Relaxed structures: BaCu2GaS4

In BaCu2GaS4, every Ga atom was replaced by Al or In. Each began in the structure of BaCu2GaS4, and the atoms and the lattice relaxed within its symmetry.

BaCu2AlS4 (I-42m), relaxed in PBEsol:
{"group": "I-42m", "cell": {"a": 6.325, "c": 8.097}, "sites": [["Al", "2b", 0, 0, 0.5], ["Ba", "2a", 0, 0, 0], ["Cu", "4d", 0, 0.5, 0.25], ["S", "8i", 0.1992, 0.1992, 0.3287]]}
